Relaxed structures: PbCdSe2

In PbCdSe2, every Se atom was replaced by S or Te. Each began in the structure of PbCdSe2, and the atoms and the lattice relaxed within its symmetry.

PbCdSe2 (Pmn21), relaxed in PBEsol (Quantum ESPRESSO):
{"group": "Pmn2_1", "cell": {"a": 4.032, "b": 7.241, "c": 7.194}, "sites": [["Cd", "2a", 0, 0.2917, 0.2717], ["Pb", "2a", 0, 0.7763, 0.2544], ["Se", "2a", 0, 0.5071, 0.5934], ["Se", "2a", 0, 0.946, 0.8805]]}

PbCdS2 (Pmn21), relaxed in PBEsol (Quantum ESPRESSO):
{"group": "Pmn2_1", "cell": {"a": 3.875, "b": 7.093, "c": 6.867}, "sites": [["Cd", "2a", 0, 0.3042, 0.2734], ["Pb", "2a", 0, 0.7867, 0.2565], ["S", "2a", 0, 0.5013, 0.5983], ["S", "2a", 0, 0.9336, 0.8718]]}

PbCdTe2 (Pmn21), relaxed in PBEsol (Quantum ESPRESSO):
{"group": "Pmn2_1", "cell": {"a": 4.308, "b": 7.481, "c": 7.68}, "sites": [["Cd", "2a", 0, 0.2719, 0.2667], ["Pb", "2a", 0, 0.7618, 0.2501], ["Te", "2a", 0, 0.5128, 0.5889], ["Te", "2a", 0, 0.9677, 0.8944]]}

PbCdS2 (Pmn21), held on the lattice of PbCdSe2, relaxed in PBEsol (Quantum ESPRESSO):
{"group": "Pmn2_1", "cell": {"a": 4.032, "b": 7.24, "c": 7.195}, "sites": [["Cd", "2a", 0, 0.3368, 0.2898], ["Pb", "2a", 0, 0.815, 0.2305], ["S", "2a", 0, 0.476, 0.6237], ["S", "2a", 0, 0.9094, 0.856]]}
